Relaxed structures: VCo

In VCo, every Co atom was replaced by Fe, Ni, Rh or Os. Each began in the structure of VCo, and the atoms and the lattice relaxed within its symmetry.

VCo (Pm-3m), spin-polarized, relaxed in BLYP (SIESTA):
{"group": "Pm-3m", "cell": {"a": 2.932}, "sites": [["Co", "1b", 0.5, 0.5, 0.5], ["V", "1a", 0, 0, 0]]}

VFe (Pm-3m), spin-polarized, relaxed in MS-B86bl (VASP) (doubtful):
{"group": "Pm-3m", "cell": {"a": 2.893}, "sites": [["Fe", "1b", 0.5, 0.5, 0.5], ["V", "1a", 0, 0, 0]]}

VFe (Pm-3m), spin-polarized, relaxed in BLYP (SIESTA) (doubtful):
{"group": "Pm-3m", "cell": {"a": 2.933}, "sites": [["Fe", "1b", 0.5, 0.5, 0.5], ["V", "1a", 0, 0, 0]]}

VNi (Pm-3m), spin-polarized, unstable to distortion according to a learned potential, relaxed in MS-B86bl (VASP) (doubtful):
{"group": "Pm-3m", "cell": {"a": 2.916}, "sites": [["Ni", "1b", 0.5, 0.5, 0.5], ["V", "1a", 0, 0, 0]]}

VNi (Pm-3m), spin-polarized, unstable to distortion according to a learned potential, relaxed in BLYP (SIESTA):
{"group": "Pm-3m", "cell": {"a": 2.955}, "sites": [["Ni", "1b", 0.5, 0.5, 0.5], ["V", "1a", 0, 0, 0]]}

VRh (Pm-3m), spin-polarized, unstable to distortion according to a learned potential, relaxed in PBEsol (VASP):
{"group": "Pm-3m", "cell": {"a": 3.004}, "sites": [["Rh", "1b", 0.5, 0.5, 0.5], ["V", "1a", 0, 0, 0]]}

VRh (Pm-3m), spin-polarized, unstable to distortion according to a learned potential, relaxed in MS-B86bl (VASP):
{"group": "Pm-3m", "cell": {"a": 3.035}, "sites": [["Rh", "1b", 0.5, 0.5, 0.5], ["V", "1a", 0, 0, 0]]}

VOs (Pm-3m), relaxed in MS-B86bl (VASP):
{"group": "Pm-3m", "cell": {"a": 2.998}, "sites": [["Os", "1b", 0.5, 0.5, 0.5], ["V", "1a", 0, 0, 0]]}

VOs (Pm-3m), relaxed in HSE06 (our DFT code):
{"group": "Pm-3m", "cell": {"a": 2.989}, "sites": [["Os", "1b", 0.5, 0.5, 0.5], ["V", "1a", 0, 0, 0]]}

VOs (Pm-3m), relaxed in BLYP (SIESTA):
{"group": "Pm-3m", "cell": {"a": 3.064}, "sites": [["Os", "1b", 0.5, 0.5, 0.5], ["V", "1a", 0, 0, 0]]}

VRh (Pm-3m), held on the lattice of VCo, spin-polarized, relaxed in PBEsol (VASP):
{"group": "Pm-3m", "cell": {"a": 2.856}, "sites": [["Rh", "1b", 0.5, 0.5, 0.5], ["V", "1a", 0, 0, 0]]}

VRh (Pm-3m), held on the lattice of VCo, spin-polarized, relaxed in LDA (our DFT code):
{"group": "Pm-3m", "cell": {"a": 2.824}, "sites": [["Rh", "1b", 0.5, 0.5, 0.5], ["V", "1a", 0, 0, 0]]}

VRh (Pm-3m), held on the lattice of VCo, spin-polarized, relaxed in r2SCAN (our DFT code):
{"group": "Pm-3m", "cell": {"a": 2.889}, "sites": [["Rh", "1b", 0.5, 0.5, 0.5], ["V", "1a", 0, 0, 0]]}

VRh (Pm-3m), held on the lattice of VCo, spin-polarized, relaxed in MS-B86bl (VASP):
{"group": "Pm-3m", "cell": {"a": 2.89}, "sites": [["Rh", "1b", 0.5, 0.5, 0.5], ["V", "1a", 0, 0, 0]]}

VRh (Pm-3m), held on the lattice of VCo, spin-polarized, relaxed in HSE06 (our DFT code) (doubtful):
{"group": "Pm-3m", "cell": {"a": 2.907}, "sites": [["Rh", "1b", 0.5, 0.5, 0.5], ["V", "1a", 0, 0, 0]]}

VRh (Pm-3m), held on the lattice of VCo, spin-polarized, relaxed in BLYP (SIESTA):
{"group": "Pm-3m", "cell": {"a": 2.932}, "sites": [["Rh", "1b", 0.5, 0.5, 0.5], ["V", "1a", 0, 0, 0]]}
